Crystal record: Pb2SeS3 (Pm)

This crystal was modelled from PbSe2 (Pnnm) by replacing 75% of the Se by S in an ordered pattern.

How was it computed?
HSE06: hybrid DFT (our DFT code), gave the structure
r2SCAN: meta-GGA DFT (our DFT code), relaxed for itself
PET-OMat-S: machine-learned potential, relaxed for itself

Computing times, on virtual CPUs of a shared AMD EPYC server
Method | k-points | One run
HSE06 (our DFT code) | 3×2×4 | 66 s on 1 CPU
r2SCAN (our DFT code) | 5×4×6 | 64 s on 1 CPU
GLLB-SC (GPAW) | 5×4×6 | not given
PET-OMat-S | n/a | under 1 s on 1 CPU
One run is the wall time to compute the 6-atom cell from scratch, at fixed geometry with those k-points, plus any analysis of its bands, orbitals and charges, which differs between methods. Semilocal runs correct the energies, forces and stresses of HSE06 (our DFT code) for a coarse k-mesh, and a single run's time leaves them out.

A machine-learned potential finds that this structure, once disturbed, distorts and gains at least 22 meV per atom. Spin-orbit coupling is left out of the properties listed below, though the crystal holds Pb. The formation energy's elemental references include the S8 molecule. The HSE06 k-mesh is coarse, which can put its gap about 0.05 eV off.

Where are the atoms?
The crystal is monoclinic (Pm). Its primitive cell in POSCAR format:
Pb2SeS3
1.0
5.3108 0.1075 0
0.1345 7.3944 0
0 0 4.4224
S Se Pb
3 1 2
Direct
0.157 0.3552 0
0.6529 0.1343 0.5
0.3715 0.9482 0.5
0.8494 0.5663 0
0.0019 0.0036 0
0.4673 0.4924 0.5

What does the calculation predict?
Property | Method and value
Band gap (eV) | HSE06 gives 1.32, r2SCAN gives 0.90
Formation energy (eV/atom) | HSE06 gives −0.305, r2SCAN gives −0.381, PET-OMat-S gives −0.282
Volume per atom (Å³) | HSE06 gives 28.93, r2SCAN gives 28.40, PET-OMat-S gives 29.43
Harmonic-mean electron mass (m_e) | r2SCAN gives 0.569

In HSE06 the gap is indirect. PBEsol in our DFT code disagrees on the band gap, giving 0.48 eV. SG4 typically makes a semiconductor's gap 1.2 eV too narrow. SG4 in the program VASP disagrees on the band gap, giving 0.53 eV.

What is known of its stability?
At 0 K, HSE06 finds no imaginary vibration at the zone centre, though PBEsol in our DFT code finds it unstable against strain.